Relaxed structures: InGaP2

One point defect at a time was put into InGaP2: P vacancy (site 7 of 8); In-on-Ga antisite (site 2 of 4); P-on-In antisite (site 1 of 4). The perfect cell has 48 atoms. Its lattice was held, and the atoms relaxed.

InGaP2 (R3m), relaxed in r2SCAN:
{"group": "R3m", "cell": {"a": 4.014, "c": 79.047}, "sites": [["Ga", "3a", 0, 0, 0.6263], ["Ga", "3a", 0, 0, 0.7488], ["Ga", "3a", 0, 0, 0.8763], ["Ga", "3a", 0, 0, 0.9988], ["In", "3a", 0, 0, 0.1239], ["In", "3a", 0, 0, 0.2514], ["In", "3a", 0, 0, 0.3739], ["In", "3a", 0, 0, 0.5014], ["P", "3a", 0, 0, 0.0286], ["P", "3a", 0, 0, 0.156], ["P", "3a", 0, 0, 0.2837], ["P", "3a", 0, 0, 0.4062], ["P", "3a", 0, 0, 0.5337], ["P", "3a", 0, 0, 0.6562], ["P", "3a", 0, 0, 0.7786], ["P", "3a", 0, 0, 0.9061]]}

InGaP2 (R3m), relaxed in PBEsol:
{"group": "R3m", "cell": {"a": 3.999, "c": 78.723}, "sites": [["Ga", "3a", 0, 0, 0.0012], ["Ga", "3a", 0, 0, 0.1237], ["Ga", "3a", 0, 0, 0.2512], ["Ga", "3a", 0, 0, 0.3737], ["In", "3a", 0, 0, 0.4986], ["In", "3a", 0, 0, 0.626], ["In", "3a", 0, 0, 0.7486], ["In", "3a", 0, 0, 0.8761], ["P", "3a", 0, 0, 0.0939], ["P", "3a", 0, 0, 0.2214], ["P", "3a", 0, 0, 0.3437], ["P", "3a", 0, 0, 0.4663], ["P", "3a", 0, 0, 0.5938], ["P", "3a", 0, 0, 0.7163], ["P", "3a", 0, 0, 0.844], ["P", "3a", 0, 0, 0.9714]]}

A neutral P vacancy (site 7 of 8) in InGaP2 (R3m), 48-atom cell, spin-polarized, relaxed in r2SCAN:
47
Lattice="-6.0208 -3.4761 0 6.0208 -3.4761 0 2.0069 1.1587 26.349" pbc="T T T"
P -1.956 -3.444 2.186
P 2.06 -3.448 2.186
P 0.07 0.041 2.154
In -1.942 -1.121 3.144
In 0.051 -4.608 3.157
In 2.056 -1.128 3.157
P 0.021 -4.621 5.725
P -1.981 -1.144 5.719
P 2.03 -1.147 5.725
Ga -3.995 -2.306 6.479
Ga 0.019 -2.304 6.482
Ga 4.035 -2.308 6.482
P -4.018 -2.32 8.845
P -0.002 -2.315 8.847
P 4.015 -2.32 8.847
In -2.012 -3.479 9.814
In 2.002 -3.479 9.814
In -0.005 -0.003 9.832
P -2.047 -3.503 12.364
P 1.964 -3.497 12.364
P -0.047 -0.027 12.39
In -0.041 -4.654 13.354
In -2.067 -1.193 13.356
In 1.97 -1.185 13.354
P -0.074 -4.655 15.923
P -2.118 -1.223 15.927
P 1.952 -1.213 15.923
Ga -4.152 -2.397 16.723
Ga 3.979 -2.392 16.668
Ga -0.082 -2.31 16.668
P 4.028 -2.45 19.028
P -0.108 -2.239 19.028
P -4.266 -2.463 19.115
In -2.103 -3.547 19.762
In 1.898 -3.524 19.762
In -0.192 -0.111 20.535
P -1.956 -3.454 22.32
P 2.052 -3.443 22.32
Ga -1.866 -1.077 22.847
Ga 0.053 -4.378 23.122
Ga 2.256 -1.241 23.122
P -1.882 -1.087 25.298
P 0.075 -4.606 25.447
P 2.069 -1.108 25.447
Ga -3.892 -2.247 26.127
Ga 0.055 -2.258 26.172
Ga 4.093 -2.3 26.172

A neutral P vacancy (site 7 of 8) in InGaP2 (R3m), 48-atom cell, spin-polarized, relaxed in PBEsol:
47
Lattice="-5.9988 -3.4634 0 5.9988 -3.4634 0 1.9996 1.1545 26.2412" pbc="T T T"
P 0.051 0.03 2.147
P -1.966 -3.445 2.17
P 2.032 -3.444 2.17
In 0.034 -4.6 3.144
In -1.955 -1.129 3.125
In 2.032 -1.133 3.144
P 0.014 -4.608 5.701
P -1.983 -1.145 5.691
P 2.015 -1.148 5.701
Ga -3.987 -2.302 6.449
Ga 0.011 -2.299 6.452
Ga 4.014 -2.305 6.452
P -4.006 -2.313 8.813
P -0.004 -2.306 8.814
P 4 -2.314 8.814
In -2.005 -3.467 9.778
In 1.994 -3.466 9.778
In -0.005 -0.003 9.802
P -2.03 -3.484 12.317
P 1.967 -3.479 12.317
P -0.035 -0.02 12.35
In -0.031 -4.627 13.308
In -2.049 -1.183 13.308
In 1.976 -1.176 13.308
P -0.054 -4.62 15.866
P -2.093 -1.208 15.868
P 1.971 -1.2 15.866
Ga 3.992 -2.374 16.611
Ga -0.06 -2.282 16.611
Ga -4.118 -2.378 16.653
P -4.238 -2.447 19.034
P 4.065 -2.439 18.971
P -0.08 -2.187 18.971
In -2.071 -3.517 19.668
In 1.918 -3.499 19.668
In -0.14 -0.081 20.517
P -1.96 -3.438 22.214
P 2.042 -3.442 22.214
Ga -1.873 -1.082 22.772
Ga 0.047 -4.413 22.987
Ga 2.2 -1.216 22.987
P -1.902 -1.098 25.2
P 0.054 -4.608 25.323
P 2.035 -1.113 25.323
Ga -3.905 -2.255 26.017
Ga 0.035 -2.268 26.05
Ga 4.052 -2.299 26.05

A neutral In-on-Ga antisite (site 2 of 4) in InGaP2 (R3m), 48-atom cell, relaxed in r2SCAN:
48
Lattice="-6.0208 -3.4761 0 6.0208 -3.4761 0 2.0069 1.1587 26.349" pbc="T T T"
P -1.993 -3.468 2.227
P 1.993 -3.468 2.226
P 0 -0.017 2.226
In 0 -4.657 3.166
In 3.995 -4.624 3.166
In 2.026 -1.148 3.166
P 0 -4.761 5.708
P 3.904 -4.572 5.708
P 2.117 -1.095 5.708
Ga -4.014 -2.317 6.485
In 0 -2.317 6.49
Ga 4.014 -2.317 6.485
P -4.014 -2.317 8.845
P 4.014 -2.317 8.845
P 0 -2.317 9.002
In -2.033 -3.491 9.835
In 2.033 -3.491 9.835
In 6.021 -3.446 9.835
P -2.017 -3.482 12.368
P 2.016 -3.482 12.368
P 6.021 -3.465 12.368
In 0 -4.628 13.314
In -2.001 -1.162 13.314
In 2.001 -1.162 13.313
P 0 -4.632 15.862
P -2.004 -1.16 15.862
P 2.004 -1.16 15.862
Ga -4.014 -2.318 16.583
Ga 0 -2.317 16.591
Ga 4.014 -2.317 16.583
P -4.014 -2.318 18.932
P 0.001 -2.317 18.937
P 4.013 -2.317 18.932
In -2.007 -3.476 19.872
In 2.008 -3.478 19.872
In 6.02 -3.474 19.872
P -2.006 -3.476 22.42
P 2.007 -3.477 22.42
P 6.02 -3.475 22.42
Ga 0 -4.635 23.148
Ga -2.007 -1.159 23.148
Ga 2.007 -1.159 23.14
P 0 -4.635 25.509
P -2.007 -1.159 25.509
P 2.007 -1.159 25.496
Ga -4.014 -2.323 26.228
Ga 0.005 -2.315 26.228
Ga 4.009 -2.315 26.228

A neutral In-on-Ga antisite (site 2 of 4) in InGaP2 (R3m), 48-atom cell, relaxed in PBEsol:
48
Lattice="-5.9988 -3.4634 0 5.9988 -3.4634 0 1.9996 1.1545 26.2412" pbc="T T T"
P -1.985 -3.455 2.22
P 1.985 -3.455 2.219
P 0 -0.017 2.219
In 0 -4.639 3.155
In 3.981 -4.607 3.155
In 2.018 -1.144 3.155
P 0 -4.741 5.686
P 3.893 -4.556 5.686
P 2.107 -1.093 5.686
Ga -3.999 -2.309 6.458
In 0 -2.309 6.463
Ga 3.999 -2.309 6.458
P -3.999 -2.309 8.812
P 3.999 -2.309 8.812
P 0 -2.309 8.966
In -2.026 -3.479 9.797
In 2.026 -3.479 9.797
In 5.999 -3.433 9.797
P -2.009 -3.469 12.318
P 2.009 -3.469 12.318
P 5.998 -3.452 12.318
In 0 -4.611 13.26
In -1.994 -1.158 13.26
In 1.993 -1.158 13.26
P 0 -4.615 15.797
P -1.997 -1.156 15.797
P 1.997 -1.156 15.796
Ga -3.999 -2.309 16.511
Ga 0 -2.309 16.518
Ga 3.999 -2.309 16.511
P -3.999 -2.31 18.854
P 0.001 -2.309 18.86
P 3.998 -2.309 18.854
In -2 -3.464 19.792
In 2 -3.465 19.792
In 5.998 -3.462 19.792
P -1.999 -3.463 22.327
P 2 -3.465 22.327
P 5.998 -3.462 22.327
Ga 0 -4.618 23.049
Ga -1.999 -1.155 23.049
Ga 2 -1.155 23.04
P 0 -4.618 25.406
P -1.999 -1.154 25.406
P 2 -1.154 25.392
Ga -3.999 -2.314 26.118
Ga 0.005 -2.306 26.118
Ga 3.995 -2.306 26.118

A neutral P-on-In antisite (site 1 of 4) in InGaP2 (R3m), 48-atom cell, spin-polarized, relaxed in r2SCAN:
48
Lattice="-6.0208 -3.4761 0 6.0208 -3.4761 0 2.0069 1.1587 26.349" pbc="T T T"
P -1.846 -3.567 2.201
P 1.85 -3.567 2.2
P 6.022 -3.292 2.201
P 0.002 -4.634 3.013
In -2.006 -1.158 3.26
In 2.008 -1.158 3.26
P -2.009 -1.16 5.808
P 2.005 -1.16 5.808
P -0.003 -4.636 5.889
Ga 1.963 -5.771 6.552
Ga -0.002 -2.367 6.552
Ga 4.053 -2.295 6.553
P -3.992 -2.332 8.901
P -0.002 -2.291 8.901
P 3.988 -2.332 8.902
In -1.99 -3.488 9.83
In 1.987 -3.488 9.83
In 6.019 -3.456 9.83
P -2.001 -3.48 12.367
P 2 -3.48 12.367
P 6.02 -3.469 12.367
In -0.001 -4.635 13.318
In -2.008 -1.159 13.295
In 2.006 -1.159 13.295
P 0 -4.635 15.865
P -2.007 -1.159 15.85
P 2.007 -1.159 15.85
Ga -4.012 -2.318 16.569
Ga 0 -2.315 16.569
Ga 4.011 -2.319 16.569
P -4.013 -2.317 18.922
P 0.001 -2.317 18.922
P 4.012 -2.318 18.922
In -2.006 -3.476 19.848
In 0 0.001 19.848
In 2.006 -3.476 19.851
P -2.005 -3.475 22.4
P 2.008 -3.475 22.405
P 0.001 0.001 22.4
Ga 0 -4.635 23.117
Ga -2.003 -1.159 23.117
Ga 2.008 -1.155 23.117
P -0.004 -4.637 25.484
P -2 -1.161 25.484
P 2.008 -1.151 25.484
Ga 2.008 -5.774 26.189
Ga 0.018 -2.326 26.189
Ga 4 -2.326 26.189

A neutral P-on-In antisite (site 1 of 4) in InGaP2 (R3m), 48-atom cell, spin-polarized, relaxed in PBEsol:
48
Lattice="-5.9988 -3.4634 0 5.9988 -3.4634 0 1.9996 1.1545 26.2412" pbc="T T T"
P -1.84 -3.553 2.215
P 1.845 -3.553 2.213
P 6.001 -3.28 2.215
P 0.003 -4.616 3.049
In -1.998 -1.153 3.227
In 2.002 -1.154 3.227
P -0.004 -4.62 5.803
P -2.002 -1.156 5.77
P 1.997 -1.156 5.77
Ga 1.966 -5.757 6.499
Ga -0.003 -2.346 6.499
Ga 4.026 -2.293 6.501
P -3.985 -2.319 8.844
P -0.002 -2.292 8.844
P 3.981 -2.32 8.845
In -1.988 -3.472 9.779
In 1.984 -3.472 9.779
In 5.997 -3.449 9.779
P -1.996 -3.467 12.305
P 1.994 -3.467 12.305
P 5.998 -3.458 12.305
In -2.001 -1.155 13.239
In 1.998 -1.155 13.239
In -0.001 -4.619 13.257
P -0.001 -4.618 15.795
P -2 -1.155 15.783
P 1.999 -1.154 15.783
Ga -3.998 -2.31 16.5
Ga 0 -2.307 16.5
Ga 3.997 -2.31 16.501
P -3.999 -2.309 18.849
P 0.001 -2.309 18.849
P 3.998 -2.31 18.849
In -1.999 -3.464 19.78
In 1.999 -3.464 19.785
In 0 0.001 19.78
P -1.997 -3.462 22.322
P 2.002 -3.462 22.328
P 0.002 0.001 22.322
Ga 0 -4.618 23.037
Ga -1.995 -1.155 23.037
Ga 2.002 -1.15 23.037
P -0.006 -4.622 25.402
P -1.989 -1.158 25.403
P 2.002 -1.143 25.403
Ga 2.002 -5.748 26.093
Ga 0.022 -2.32 26.093
Ga 3.982 -2.319 26.092
